Relaxed structures: MgBeGe2P4

In MgBeGe2P4, every P atom was replaced by As or Sb. Each began in the structure of MgBeGe2P4, and the atoms and the lattice relaxed within its symmetry.

MgBeGe2Sb4 (I-4), relaxed in PBEsol:
{"group": "I-4", "cell": {"a": 6.067, "c": 12.143}, "sites": [["Be", "2d", 0, 0.5, 0.75], ["Ge", "2b", 0, 0, 0.5], ["Ge", "2c", 0, 0.5, 0.25], ["Mg", "2a", 0, 0, 0], ["Sb", "8g", 0.2274, 0.2575, 0.6338]]}

MgBeGe2As4 (I-4), held on the lattice of MgBeGe2P4, relaxed in r2SCAN:
{"group": "I-4", "cell": {"a": 5.427, "c": 10.715}, "sites": [["As", "8g", 0.227, 0.7431, 0.6343], ["Be", "2d", 0, 0.5, 0.75], ["Ge", "2b", 0, 0, 0.5], ["Ge", "2c", 0, 0.5, 0.25], ["Mg", "2a", 0, 0, 0]]}

MgBeGe2As4 (I-4), held on the lattice of MgBeGe2P4, relaxed in PBEsol:
{"group": "I-4", "cell": {"a": 5.405, "c": 10.698}, "sites": [["As", "8g", 0.2256, 0.7411, 0.6349], ["Be", "2d", 0, 0.5, 0.75], ["Ge", "2b", 0, 0, 0.5], ["Ge", "2c", 0, 0.5, 0.25], ["Mg", "2a", 0, 0, 0]]}
